Relaxed structures: Ti2InS

One point defect at a time was put into Ti2InS: In vacancy; O interstitial. The perfect cell has 28 atoms. Its lattice was held, and the atoms relaxed.

Ti2InS (R3m), relaxed in r2SCAN:
{"group": "R3m", "cell": {"a": 3.363, "c": 21.663}, "sites": [["In", "3a", 0, 0, 0.562], ["S", "3a", 0, 0, 0.3942], ["Ti", "3a", 0, 0, 0.7892], ["Ti", "3a", 0, 0, 0.9995]]}

Ti2InS (R3m), relaxed in r2SCAN+D3(BJ)-ATM:
{"group": "R3m", "cell": {"a": 3.346, "c": 21.598}, "sites": [["In", "3a", 0, 0, 0.562], ["S", "3a", 0, 0, 0.3942], ["Ti", "3a", 0, 0, 0.7895], ["Ti", "3a", 0, 0, 0.9992]]}

A neutral In vacancy in Ti2InS (R3m), 28-atom cell, relaxed in r2SCAN:
{"group": "R3", "cell": {"a": 8.898, "c": 21.663}, "sites": [["In", "9b", 0.0474, 0.8055, 0.3715], ["In", "9b", 0.1341, 0.4129, 0.7051], ["S", "3a", 0, 0, 0.5481], ["S", "9b", 0.045, 0.8074, 0.1999], ["S", "9b", 0.1406, 0.4287, 0.5375], ["Ti", "3a", 0, 0, 0.1395], ["Ti", "3a", 0, 0, 0.9336], ["Ti", "9b", 0.0437, 0.8148, 0.8083], ["Ti", "9b", 0.049, 0.796, 0.5988], ["Ti", "9b", 0.145, 0.4343, 0.9305], ["Ti", "9b", 0.1495, 0.44, 0.1443]]}

A neutral In vacancy in Ti2InS (R3m), 28-atom cell, relaxed in PBEsol:
{"group": "R3", "cell": {"a": 8.836, "c": 21.384}, "sites": [["In", "9b", 0.0537, 0.252, 0.533], ["In", "9b", 0.1393, 0.714, 0.8667], ["S", "3a", 0, 0, 0.0251], ["S", "9b", 0.0456, 0.2375, 0.7006], ["S", "9b", 0.1407, 0.7117, 0.0376], ["Ti", "3a", 0, 0, 0.431], ["Ti", "3a", 0, 0, 0.6387], ["Ti", "9b", 0.0433, 0.2287, 0.0935], ["Ti", "9b", 0.044, 0.233, 0.308], ["Ti", "9b", 0.1317, 0.7153, 0.6397], ["Ti", "9b", 0.1465, 0.7113, 0.4291]]}

A neutral In vacancy in Ti2InS (R3m), 28-atom cell, relaxed in r2SCAN+D3(BJ)-ATM:
{"group": "R3", "cell": {"a": 8.852, "c": 21.598}, "sites": [["In", "9b", 0.047, 0.8052, 0.3715], ["In", "9b", 0.1334, 0.4121, 0.7051], ["S", "3a", 0, 0, 0.5477], ["S", "9b", 0.0447, 0.8072, 0.1997], ["S", "9b", 0.1407, 0.4287, 0.5378], ["Ti", "3a", 0, 0, 0.139], ["Ti", "3a", 0, 0, 0.9342], ["Ti", "9b", 0.0436, 0.8155, 0.808], ["Ti", "9b", 0.0482, 0.7964, 0.5991], ["Ti", "9b", 0.1451, 0.4348, 0.9308], ["Ti", "9b", 0.1489, 0.4396, 0.144]]}

A neutral O interstitial in Ti2InS (R3m), 28-atom cell, relaxed in r2SCAN:
{"group": "R3", "cell": {"a": 8.898, "c": 21.663}, "sites": [["In", "3a", 0, 0, 0.2763], ["In", "9b", 0.0498, 0.7881, 0.9463], ["In", "9b", 0.1337, 0.4262, 0.2761], ["O", "3a", 0, 0, 0.8728], ["S", "3a", 0, 0, 0.108], ["S", "9b", 0.049, 0.8088, 0.7721], ["S", "9b", 0.1459, 0.4272, 0.1105], ["Ti", "3a", 0, 0, 0.5049], ["Ti", "3a", 0, 0, 0.7113], ["Ti", "9b", 0.0453, 0.809, 0.1699], ["Ti", "9b", 0.0515, 0.8183, 0.3828], ["Ti", "9b", 0.1412, 0.4319, 0.7131], ["Ti", "9b", 0.1543, 0.442, 0.5059]]}

A neutral O interstitial in Ti2InS (R3m), 28-atom cell, relaxed in PBEsol:
{"group": "R3", "cell": {"a": 8.836, "c": 21.384}, "sites": [["In", "3a", 0, 0, 0.581], ["In", "9b", 0.0411, 0.241, 0.2479], ["In", "9b", 0.122, 0.7156, 0.5774], ["O", "3a", 0, 0, 0.983], ["S", "3a", 0, 0, 0.7489], ["S", "9b", 0.0522, 0.2393, 0.4131], ["S", "9b", 0.1418, 0.7155, 0.7519], ["Ti", "3a", 0, 0, 0.1457], ["Ti", "3a", 0, 0, 0.3524], ["Ti", "9b", 0.0423, 0.2351, 0.81], ["Ti", "9b", 0.0453, 0.2238, 0.0191], ["Ti", "9b", 0.1422, 0.7117, 0.3543], ["Ti", "9b", 0.1518, 0.7186, 0.1406]]}

A neutral O interstitial in Ti2InS (R3m), 28-atom cell, relaxed in r2SCAN+D3(BJ)-ATM:
{"group": "R3", "cell": {"a": 8.852, "c": 21.598}, "sites": [["In", "3a", 0, 0, 0.2762], ["In", "9b", 0.0497, 0.7886, 0.9462], ["In", "9b", 0.1343, 0.4264, 0.2761], ["O", "3a", 0, 0, 0.8732], ["S", "3a", 0, 0, 0.108], ["S", "9b", 0.049, 0.8089, 0.7723], ["S", "9b", 0.1459, 0.4271, 0.1103], ["Ti", "3a", 0, 0, 0.5051], ["Ti", "3a", 0, 0, 0.7112], ["Ti", "9b", 0.0455, 0.8091, 0.1701], ["Ti", "9b", 0.0516, 0.818, 0.3825], ["Ti", "9b", 0.1414, 0.4319, 0.7128], ["Ti", "9b", 0.1534, 0.4408, 0.5062]]}
